Computed properties of TaPbC2 (P3m1)

TaPbC2 was built from GeSiC2 (P3m1; itself made from Si by substitution) by replacing Si by Pb, then replacing Ge by Ta.

How was it computed?
We optimised the atoms and lattice with plane-wave r2SCAN+rVV10 in VASP, keeping the symmetry.

Computing times, on virtual CPUs of a shared Intel Xeon server
Method | k-points | One run
r2SCAN+rVV10 (VASP) | 10×10×1 | 4.8 min on 12 CPUs
r2SCAN (VASP) | 10×10×1 | 26 min on 2 CPUs
One run is the wall time to compute the 16-atom cell from scratch, at fixed geometry with those k-points, plus any analysis of its bands, orbitals and charges, which differs between methods.

A machine-learned potential finds that this structure, once disturbed, distorts and gains at least 360 meV per atom. The formation energy's elemental references include diamond-cubic C. The density of states is a broadened average over interpolated bands, and can be 20% or more from the value at the Fermi level itself.

Where are the atoms?
The crystal is trigonal (P3m1). Its primitive cell in POSCAR format:
TaPbC2
1.0
3.4466 0 0
-1.7233 2.9849 0
0 0 26.029
C Pb Ta
8 4 4
Direct
0.3333 0.6667 0.9941
0.6667 0.3333 0.1225
0.3333 0.6667 0.223
0.6667 0.3333 0.3512
0.3333 0.6667 0.6631
0.6667 0.3333 0.7644
0.6667 0.3333 0.9236
0.6667 0.3333 0.9788
0.3333 0.6667 0.0817
0.3333 0.6667 0.3173
0.6667 0.3333 0.4398
0.3333 0.6667 0.5679
0.6667 0.3333 0.1995
0.6667 0.3333 0.6853
0.3333 0.6667 0.7908
0.3333 0.6667 0.897

What does the calculation predict?
Method | Formation energy (eV/atom) | Volume per atom (Å³) | Density of states within 0.4 eV of E_F (states/eV per atom)
r2SCAN+rVV10 | 0.798 | 16.74 | 0.31

It has no band gap in r2SCAN+rVV10.

What is known of its stability?
In r2SCAN+rVV10 it is unstable against its elements.